Monoclinic InGa5P3SbAs2 from first principles

InGa5P3SbAs2 was derived from InGa5P3As3 (Pm; itself made from GaAs by substitution) by replacing 33.3% of the As by Sb in an ordered pattern.

The geometry is from PBEsol (VASP, 450 eV cutoff) under symmetry constraints. Single-point runs followed with G0W0@PBE (VASP).

Computing times, on virtual CPUs of a shared server
Method | k-points | One run
PBEsol (VASP) | 4×6×3 | not given
MS2 (GPAW) | 4×6×3 | 8.2 min on 4 CPUs
HSE06@PBE (GPAW) | 2×3×2 | 93 s on 2 CPUs
G0W0@PBE (VASP) | 2×3×1 | not given
One run is the wall time to compute the 12-atom cell from scratch, at fixed geometry with those k-points, plus any analysis of its bands, orbitals and charges, which differs between methods.

The G0W0@PBE gap is rough, as its k-mesh is coarse. The formation energy's elemental references include orthorhombic P.

data_InGa5P3SbAs2
_symmetry_space_group_name_H-M 'Pm'
_symmetry_Int_Tables_number 6
_cell_length_a 6.985
_cell_length_b 4.029
_cell_length_c 9.849
_cell_angle_alpha 90
_cell_angle_beta 90.14
_cell_angle_gamma 90
loop_
_atom_site_label
_atom_site_fract_x
_atom_site_fract_y
_atom_site_fract_z
P1 0.6477 0 0.427
P2 0.5031 0.5 0.7507
P3 0.8278 0.5 0.0795
Ga1 0.9934 0 0.0126
Ga2 0.3426 0 0.3295
Ga3 0.1919 0.5 0.6614
Ga4 0.6452 0 0.6658
Ga5 0.5049 0.5 0.9933
Sb1 0.9995 0 0.7483
As1 0.3374 0 0.0804
As2 0.1829 0.5 0.4134
In1 0.8236 0.5 0.3381

Method | Band gap (eV) | Formation energy (eV/atom) | Volume per atom (Å³)
PBEsol | 0.22 | −0.266 | 23.10
G0W0@PBE | 0.96 | n/a | n/a

The PBEsol gap is so narrow that the bands may be crossed or inverted. Local-orbital PBE+D3(BJ) in the program CP2K has no result, as it failed a test of convergence.

At 0 K, the machine-learned potential PET-OMat-S finds no imaginary vibration in a supercell of 24 atoms. Its PBEsol energy of mixing from InGa5P3As3 and InGa5P3Sb3 in the Pm structure is +8 meV/atom.